Relaxed structures: Nb2CoAlS2

In Nb2CoAlS2, every Al atom was replaced by Fe, Ga or In. Each began in the structure of Nb2CoAlS2, and the atoms and the lattice relaxed within its symmetry.

Nb2CoFeS2 (Pm), held on the lattice of Nb2CoAlS2, spin-polarized, relaxed in PBE (GPAW):
{"group": "Pm", "cell": {"a": 5.028, "b": 3.348, "c": 5.92, "beta": 112.46}, "sites": [["Co", "1a", 0.1668, 0, 0.5901], ["Fe", "1b", 0.5361, 0.5, 0.7097], ["Nb", "1a", 0.6597, 0, 0.1009], ["Nb", "1b", 0.0867, 0.5, 0.9055], ["S", "1a", 0.2218, 0, 0.2329], ["S", "1b", 0.8134, 0.5, 0.4608]]}
